Relaxed structures: ZrRuNiSi2

In ZrRuNiSi2, every Ni atom was replaced by Co or Pt. Each began in the structure of ZrRuNiSi2, and the atoms and the lattice relaxed within its symmetry.

ZrRuNiSi2 (I-4m2), relaxed in r2SCAN (VASP):
{"group": "I-4m2", "cell": {"a": 3.817, "c": 9.926}, "sites": [["Ni", "2c", 0, 0.5, 0.25], ["Ru", "2d", 0, 0.5, 0.75], ["Si", "4e", 0, 0, 0.3824], ["Zr", "2a", 0, 0, 0]]}

ZrRuCoSi2 (I-4m2), relaxed in r2SCAN (VASP):
{"group": "I-4m2", "cell": {"a": 3.885, "c": 9.577}, "sites": [["Co", "2c", 0, 0.5, 0.25], ["Ru", "2d", 0, 0.5, 0.75], ["Si", "4e", 0, 0, 0.377], ["Zr", "2a", 0, 0, 0]]}

ZrRuCoSi2 (I-4m2), relaxed in PBEsol (VASP):
{"group": "I-4m2", "cell": {"a": 3.864, "c": 9.566}, "sites": [["Co", "2c", 0, 0.5, 0.25], ["Ru", "2d", 0, 0.5, 0.75], ["Si", "4e", 0, 0, 0.3776], ["Zr", "2a", 0, 0, 0]]}

ZrRuPtSi2 (I-4m2), relaxed in r2SCAN (VASP):
{"group": "I-4m2", "cell": {"a": 3.96, "c": 9.931}, "sites": [["Pt", "2c", 0, 0.5, 0.25], ["Ru", "2d", 0, 0.5, 0.75], ["Si", "4e", 0, 0, 0.384], ["Zr", "2a", 0, 0, 0]]}

ZrRuPtSi2 (I-4m2), held on the lattice of ZrRuNiSi2, relaxed in r2SCAN (VASP):
{"group": "I-4m2", "cell": {"a": 3.817, "c": 9.926}, "sites": [["Pt", "2c", 0, 0.5, 0.25], ["Ru", "2d", 0, 0.5, 0.75], ["Si", "4e", 0, 0, 0.3867], ["Zr", "2a", 0, 0, 0]]}

ZrRuPtSi2 (I-4m2), held on the lattice of ZrRuNiSi2, relaxed in PBEsol (VASP):
{"group": "I-4m2", "cell": {"a": 3.797, "c": 9.913}, "sites": [["Pt", "2c", 0, 0.5, 0.25], ["Ru", "2d", 0, 0.5, 0.75], ["Si", "4e", 0, 0, 0.387], ["Zr", "2a", 0, 0, 0]]}
